Computed properties of RhSnPb (Cmce)

This crystal was derived from RhSn2 (Cmce) by making a 1 + 1 superlattice of Sn and Pb (100) planes.

Method
VASP relaxed the cell in r2SCAN, with PBE PAW potentials (Rh_pv, Sn_d, Pb_d), a 450 eV cutoff, Gaussian smearing of 0.1 eV. That geometry also served for optPBE-vdW (VASP). A copy was also relaxed with PBEsol (Quantum ESPRESSO) and the machine-learned potential MACE-MPA-0.

Computing times, on virtual CPUs of a shared AMD EPYC server
Method | k-points | One run
r2SCAN (VASP) | 5×5×5 | not given
r2SCAN (GPAW) | 5×5×5 | 23 min on 8 CPUs
PBEsol (Quantum ESPRESSO) | 5×5×5 | not given
optPBE-vdW (VASP) | 5×5×5 | not given
SCAN (VASP) | 5×5×5 | not given
MACE-MPA-0 | n/a | under 1 s on 1 CPU
One run is the wall time to compute the 12-atom cell from scratch, at fixed geometry with those k-points, plus any analysis of its bands, orbitals and charges, which differs between methods.

optPBE-vdW is a nonlocal van der Waals functional whose exchange was fitted to molecular dimers. The density of states is a broadened average over interpolated bands, and can be 20% or more from the value at the Fermi level itself.

Properties
Formation energy (eV/atom): r2SCAN gives −0.234, PBEsol gives −0.250, MACE-MPA-0 gives −0.242
Volume per atom (Å³): r2SCAN gives 22.00, PBEsol gives 21.46, MACE-MPA-0 gives 22.25
Bulk modulus (GPa): MACE-MPA-0 gives 85
Density of states within 0.4 eV of E_F (states/eV per atom): r2SCAN gives 0.43, PBEsol gives 0.45, optPBE-vdW gives 0.48

It has no band gap in r2SCAN.

Stability
At 0 K, MACE-MPA-0 finds no imaginary vibration in a supercell of 48 atoms.

Structure
The crystal is orthorhombic (Cmce). Its primitive cell in fractional coordinates:
a, b, c = 6.426, 6.425, 7.156 Å; α, β, γ = 116.67°, 90°, 90°
Rh 0 0.8904 0.7807
Rh 0 0.1096 0.2193
Rh 0.5 0.6096 0.2193
Rh 0.5 0.3904 0.7807
Pb 0.75 0.5134 0.5
Pb 0.25 0.4866 0.5
Pb 0.25 0.9866 0.5
Pb 0.75 0.0134 0.5
Sn 0.3353 0.8355 0
Sn 0.6647 0.1645 0
Sn 0.8353 0.6645 0
Sn 0.1647 0.3355 0